Relaxed structures: WS2

In WS2, one S atom in 16 was replaced by Si, Ge or Se. All runs used one cell of 24 atoms, in which the atoms and the lattice relaxed.

WS2 (P63/mmc), relaxed in HSE06+D3(BJ) (our DFT code):
{"group": "P6_3/mmc", "cell": {"a": 3.121, "c": 11.922}, "sites": [["S", "4f", "1/3", "2/3", 0.6191], ["W", "2c", "1/3", "2/3", 0.25]]}

Si substituting for S in WS2 (P63/mmc), 1 in 16, spin-polarized, relaxed in r2SCAN+D3(BJ) (our DFT code):
{"group": "P3m1", "cell": {"a": 6.368, "c": 12.195}, "sites": [["S", "1a", 0, 0, 0.8729], ["S", "1c", "2/3", "1/3", 0.1251], ["S", "1c", "2/3", "1/3", 0.3798], ["S", "3d", 0.1655, 0.331, 0.3798], ["S", "3d", 0.1671, 0.3341, 0.1247], ["S", "3d", 0.5002, 0.0004, 0.6208], ["S", "3d", 0.5019, 0.0038, 0.8761], ["Si", "1a", 0, 0, 0.617], ["W", "1a", 0, 0, 0.2513], ["W", "1c", "2/3", "1/3", 0.7477], ["W", "3d", 0.1688, 0.3376, 0.7481], ["W", "3d", 0.5, 0.0001, 0.2527]]}

Si substituting for S in WS2 (P63/mmc), 1 in 16, spin-polarized, relaxed in rVV10 (our DFT code):
{"group": "P3m1", "cell": {"a": 6.462, "c": 12.308}, "sites": [["S", "1a", 0, 0, 0.8742], ["S", "1c", "2/3", "1/3", 0.1239], ["S", "1c", "2/3", "1/3", 0.3801], ["S", "3d", 0.1654, 0.3308, 0.38], ["S", "3d", 0.1671, 0.3342, 0.1234], ["S", "3d", 0.5001, 0.0003, 0.6203], ["S", "3d", 0.502, 0.0041, 0.8774], ["Si", "1a", 0, 0, 0.6176], ["W", "1a", 0, 0, 0.2508], ["W", "1c", "2/3", "1/3", 0.7479], ["W", "3d", 0.1689, 0.3379, 0.7485], ["W", "3d", 0.5, 0.0001, 0.2522]]}

Si substituting for S in WS2 (P63/mmc), 1 in 16, spin-polarized, relaxed in BEEF-vdW (VASP):
{"group": "P3m1", "cell": {"a": 6.415, "c": 12.964}, "sites": [["S", "1a", 0, 0, 0.8635], ["S", "1c", "2/3", "1/3", 0.1347], ["S", "1c", "2/3", "1/3", 0.3764], ["S", "3d", 0.1659, 0.3317, 0.3764], ["S", "3d", 0.1669, 0.3339, 0.1344], ["S", "3d", 0.5003, 0.0006, 0.6237], ["S", "3d", 0.502, 0.004, 0.8666], ["Si", "1a", 0, 0, 0.6212], ["W", "1a", 0, 0, 0.2549], ["W", "1c", "2/3", "1/3", 0.7442], ["W", "3d", 0.169, 0.338, 0.7449], ["W", "3d", 0.5, 0, 0.2557]]}

Si substituting for S in WS2 (P63/mmc), 1 in 16, spin-polarized, relaxed in r2SCAN+rVV10 (our DFT code):
{"group": "P3m1", "cell": {"a": 6.374, "c": 12.271}, "sites": [["S", "1a", 0, 0, 0.8721], ["S", "1c", "2/3", "1/3", 0.1259], ["S", "1c", "2/3", "1/3", 0.3793], ["S", "3d", 0.1655, 0.3311, 0.3793], ["S", "3d", 0.167, 0.3341, 0.1254], ["S", "3d", 0.5002, 0.0004, 0.6212], ["S", "3d", 0.5019, 0.0038, 0.8753], ["Si", "1a", 0, 0, 0.6176], ["W", "1a", 0, 0, 0.2515], ["W", "1c", "2/3", "1/3", 0.7475], ["W", "3d", 0.1688, 0.3377, 0.748], ["W", "3d", 0.5, 0.0001, 0.2528]]}

Ge substituting for S in WS2 (P63/mmc), 1 in 16, relaxed in r2SCAN+D3(BJ) (our DFT code):
{"group": "P3m1", "cell": {"a": 6.349, "c": 12.297}, "sites": [["Ge", "1a", 0, 0, 0.5978], ["S", "1a", 0, 0, 0.8754], ["S", "1c", "2/3", "1/3", 0.1259], ["S", "1c", "2/3", "1/3", 0.3791], ["S", "3d", 0.1655, 0.331, 0.3789], ["S", "3d", 0.167, 0.3341, 0.1253], ["S", "3d", 0.5001, 0.0001, 0.6243], ["S", "3d", 0.5005, 0.001, 0.8761], ["W", "1a", 0, 0, 0.2515], ["W", "1c", "2/3", "1/3", 0.7496], ["W", "3d", 0, 0.5, 0.2526], ["W", "3d", 0.1655, 0.3311, 0.7495]]}

Ge substituting for S in WS2 (P63/mmc), 1 in 16, relaxed in rVV10 (our DFT code):
{"group": "P3m1", "cell": {"a": 6.415, "c": 12.633}, "sites": [["Ge", "1a", 0, 0, 0.5891], ["S", "1a", 0, 0, 0.8811], ["S", "1c", "2/3", "1/3", 0.1228], ["S", "1c", "2/3", "1/3", 0.3745], ["S", "3d", 0.0015, 0.5008, 0.8795], ["S", "3d", 0.1666, 0.3332, 0.1228], ["S", "3d", 0.1668, 0.3337, 0.3741], ["S", "3d", 0.5009, 0.0017, 0.6298], ["W", "1a", 0, 0, 0.2486], ["W", "1c", "2/3", "1/3", 0.7544], ["W", "3d", 0.1635, 0.327, 0.7551], ["W", "3d", 0.5001, 0.0002, 0.2485]]}

Ge substituting for S in WS2 (P63/mmc), 1 in 16, relaxed in BEEF-vdW (VASP) (doubtful: it relaxed to a cell whose proportions differ from the given one's by over 8%):
{"group": "P3m1", "cell": {"a": 6.362, "c": 13.532}, "sites": [["Ge", "1a", 0, 0, 0.597], ["S", "1a", 0, 0, 0.8734], ["S", "1c", "2/3", "1/3", 0.131], ["S", "1c", "2/3", "1/3", 0.3645], ["S", "3d", 0.0026, 0.5013, 0.8713], ["S", "3d", 0.1665, 0.3331, 0.1312], ["S", "3d", 0.167, 0.334, 0.3643], ["S", "3d", 0.5012, 0.0025, 0.6398], ["W", "1a", 0, 0, 0.248], ["W", "1c", "2/3", "1/3", 0.7557], ["W", "3d", 0.163, 0.326, 0.7559], ["W", "3d", 0.5001, 0.0001, 0.2476]]}

Ge substituting for S in WS2 (P63/mmc), 1 in 16, relaxed in r2SCAN+rVV10 (our DFT code):
{"group": "P3m1", "cell": {"a": 6.352, "c": 12.394}, "sites": [["Ge", "1a", 0, 0, 0.5975], ["S", "1a", 0, 0, 0.875], ["S", "1c", "2/3", "1/3", 0.1266], ["S", "1c", "2/3", "1/3", 0.3783], ["S", "3d", 0.1657, 0.3314, 0.3781], ["S", "3d", 0.167, 0.3339, 0.1261], ["S", "3d", 0.5002, 0.0004, 0.6252], ["S", "3d", 0.5003, 0.0007, 0.8754], ["W", "1a", 0, 0, 0.2516], ["W", "1c", "2/3", "1/3", 0.7498], ["W", "3d", 0, 0.5, 0.2525], ["W", "3d", 0.1653, 0.3306, 0.7498]]}

Ge substituting for S in WS2 (P63/mmc), 1 in 16, relaxed in HSE06+D3(BJ) (our DFT code):
{"group": "P3m1", "cell": {"a": 6.256, "c": 11.787}, "sites": [["Ge", "1a", 0, 0, 0.5925], ["S", "1a", 0, 0, 0.8808], ["S", "1c", "2/3", "1/3", 0.1205], ["S", "1c", "2/3", "1/3", 0.3847], ["S", "3d", 0.0004, 0.5002, 0.6191], ["S", "3d", 0.1647, 0.3294, 0.3844], ["S", "3d", 0.1673, 0.3347, 0.1197], ["S", "3d", 0.5006, 0.0012, 0.8814], ["W", "1a", 0, 0, 0.2506], ["W", "1c", "2/3", "1/3", 0.7498], ["W", "3d", 0.1658, 0.3316, 0.7497], ["W", "3d", 0.5001, 0.0002, 0.2527]]}

Se substituting for S in WS2 (P63/mmc), 1 in 16, relaxed in r2SCAN+D3(BJ) (our DFT code):
{"group": "P3m1", "cell": {"a": 6.35, "c": 12.467}, "sites": [["S", "1a", 0, 0, 0.8753], ["S", "1c", "2/3", "1/3", 0.1239], ["S", "1c", "2/3", "1/3", 0.3741], ["S", "3d", 0.1666, 0.3332, 0.124], ["S", "3d", 0.1669, 0.3339, 0.3739], ["S", "3d", 0.5, 0, 0.6273], ["S", "3d", 0.5002, 0.0004, 0.8775], ["Se", "1a", 0, 0, 0.6143], ["W", "1a", 0, 0, 0.2491], ["W", "1c", "2/3", "1/3", 0.7522], ["W", "3d", 0.1679, 0.3358, 0.7522], ["W", "3d", 0.5001, 0.0001, 0.2489]]}

Se substituting for S in WS2 (P63/mmc), 1 in 16, relaxed in rVV10 (our DFT code):
{"group": "P3m1", "cell": {"a": 6.443, "c": 12.545}, "sites": [["S", "1a", 0, 0, 0.8765], ["S", "1c", "2/3", "1/3", 0.1227], ["S", "1c", "2/3", "1/3", 0.3752], ["S", "3d", 0.1666, 0.3332, 0.1228], ["S", "3d", 0.167, 0.334, 0.375], ["S", "3d", 0.5, 0, 0.6262], ["S", "3d", 0.5003, 0.0005, 0.8788], ["Se", "1a", 0, 0, 0.6125], ["W", "1a", 0, 0, 0.2491], ["W", "1c", "2/3", "1/3", 0.7523], ["W", "3d", 0.1679, 0.3358, 0.7523], ["W", "3d", 0.5001, 0.0002, 0.2489]]}

Se substituting for S in WS2 (P63/mmc), 1 in 16, relaxed in BEEF-vdW (VASP):
{"group": "P3m1", "cell": {"a": 6.397, "c": 13.366}, "sites": [["S", "1a", 0, 0, 0.8677], ["S", "1c", "2/3", "1/3", 0.1316], ["S", "1c", "2/3", "1/3", 0.3669], ["S", "3d", 0.1666, 0.3332, 0.1316], ["S", "3d", 0.1668, 0.3336, 0.3667], ["S", "3d", 0.5, 0.0001, 0.6345], ["S", "3d", 0.5002, 0.0004, 0.8699], ["Se", "1a", 0, 0, 0.6213], ["W", "1a", 0, 0, 0.2493], ["W", "1c", "2/3", "1/3", 0.752], ["W", "3d", 0.1679, 0.3358, 0.7519], ["W", "3d", 0.5, 0.0001, 0.2492]]}

Se substituting for S in WS2 (P63/mmc), 1 in 16, relaxed in r2SCAN+rVV10 (our DFT code):
{"group": "P3m1", "cell": {"a": 6.355, "c": 12.553}, "sites": [["S", "1a", 0, 0, 0.8746], ["S", "1c", "2/3", "1/3", 0.1246], ["S", "1c", "2/3", "1/3", 0.3734], ["S", "3d", 0.1666, 0.3332, 0.1247], ["S", "3d", 0.1669, 0.3339, 0.3732], ["S", "3d", 0.5, 0, 0.6279], ["S", "3d", 0.5002, 0.0004, 0.8768], ["Se", "1a", 0, 0, 0.6151], ["W", "1a", 0, 0, 0.2491], ["W", "1c", "2/3", "1/3", 0.7522], ["W", "3d", 0.1679, 0.3358, 0.7522], ["W", "3d", 0.5001, 0.0001, 0.2489]]}

Se substituting for S in WS2 (P63/mmc), 1 in 16, relaxed in HSE06+D3(BJ) (our DFT code):
{"group": "P3m1", "cell": {"a": 6.255, "c": 11.971}, "sites": [["S", "1a", 0, 0, 0.8807], ["S", "1c", "2/3", "1/3", 0.1188], ["S", "1c", "2/3", "1/3", 0.3795], ["S", "3d", 0.0001, 0.5001, 0.6218], ["S", "3d", 0.1665, 0.3331, 0.1189], ["S", "3d", 0.1671, 0.3342, 0.3792], ["S", "3d", 0.5003, 0.0005, 0.8825], ["Se", "1a", 0, 0, 0.609], ["W", "1a", 0, 0, 0.2493], ["W", "1c", "2/3", "1/3", 0.752], ["W", "3d", 0.1678, 0.3355, 0.7521], ["W", "3d", 0.5001, 0.0002, 0.249]]}
